Computed properties of Re3Rh5 (Pmm2)

Re3Rh5 was built from Re3Ru5 (Pmm2; itself made from Ru by substitution) by replacing Ru by Rh.

How was it computed?
PBEsol: plane-wave DFT (VASP), gave the structure
MACE-MPA-0: machine-learned potential, relaxed for itself

Computing times, on virtual CPUs of a shared server
Method | k-points | One run
PBEsol (VASP) | 13×8×4 | 2.5 min on 4 CPUs
MACE-MPA-0 | n/a | under 1 s on 1 CPU
One run is the wall time to compute the 8-atom cell from scratch, at fixed geometry with those k-points, plus any analysis of its bands, orbitals and charges, which differs between methods.

The density of states is a broadened average over interpolated bands, and can be 20% or more from the value at the Fermi level itself.

Where are the atoms?
The crystal is orthorhombic (Pmm2). Its primitive cell in POSCAR format:
Re3Rh5
1.0
2.7057 0 0
0 4.3268 0
0 0 9.4601
Rh Re
5 3
Direct
0 0.5 0.8328
0.5 0 0.9158
0.5 0 0.417
0.5 0.5 0.0845
0 0 0.1674
0.5 0.5 0.5834
0 0 0.6712
0 0.5 0.3278

What does the calculation predict?
Formation energy (eV/atom): PBEsol gives −0.107, MACE-MPA-0 gives −0.099
Volume per atom (Å³): PBEsol gives 13.84, MACE-MPA-0 gives 14.31
Bulk modulus (GPa): MACE-MPA-0 gives 318
Density of states at E_F (states/eV per atom): PBEsol gives 0.93

It has no band gap in PBEsol, and the states at the Fermi level are mainly Rh d and Re d.

What is known of its stability?
At 0 K, MACE-MPA-0 finds no imaginary vibration in a supercell of 64 atoms.